Tetragonal RuCu4Al5 from first principles

This crystal was modelled from RuCo4Al5 (P4/mmm) by replacing Co by Cu.

Method
r2SCAN: meta-GGA DFT, gave the structure
PBEsol: plane-wave DFT, relaxed for itself
MACE-MPA-0: machine-learned potential, relaxed for itself

Computing times, on virtual CPUs of a shared AMD EPYC server
Method | k-points | One run
r2SCAN | 12×12×2 | 60 s on 1 CPU
PBEsol | 12×12×2 | 36 s on 1 CPU
r2SCAN+rVV10 | 12×12×2 | 56 s on 2 CPUs
HSE06 | 11×11×2 | 68 s on 4 CPUs
HSE12 | 11×11×2 | 47 s on 4 CPUs
MACE-MPA-0 | n/a | under 1 s on 1 CPU
One run is the wall time to compute the 10-atom cell from scratch, at fixed geometry with those k-points, plus any analysis of its bands, orbitals and charges, which differs between methods.

A machine-learned potential finds that this structure, once disturbed, distorts and gains at least 8 meV per atom. The density of states is a broadened average over interpolated bands, and can be 20% or more from the value at the Fermi level itself.

Properties
Property | Method and value
Formation energy (eV/atom) | r2SCAN gives −0.352, PBEsol gives −0.321, MACE-MPA-0 gives −0.316
Volume per atom (Å³) | r2SCAN gives 13.03, PBEsol gives 12.98, MACE-MPA-0 gives 13.28
Bulk modulus (GPa) | PBEsol gives 145, MACE-MPA-0 gives 136
Density of states at E_F (states/eV per atom) | r2SCAN gives 0.19, PBEsol gives 0.21
Shear modulus (GPa) | PBEsol gives 69, MACE-MPA-0 gives 54
Debye temperature from elasticity (K) | PBEsol gives 470, MACE-MPA-0 gives 419
Highest phonon at Γ (cm⁻¹) | PBEsol gives 409, MACE-MPA-0 gives 347

It has no band gap in r2SCAN. It has none in HSE06 or HSE12 either.

Stability
At 0 K, PBEsol finds no imaginary vibration at the zone centre, though MACE-MPA-0 finds it unstable, with imaginary vibration in a supercell of 40 atoms (down to 68i cm⁻¹).

Structure
Tetragonal, P4/mmm (No. 123), with a = 3.025 Å, c = 14.237 Å
Al 1d (1/2, 1/2, 1/2), 2h (1/2, 1/2, 0.0968), 2h (1/2, 1/2, 0.2997)
Cu 2g (0, 0, 0.2016), 2g (0, 0, 0.4021)
Ru 1a (0, 0, 0)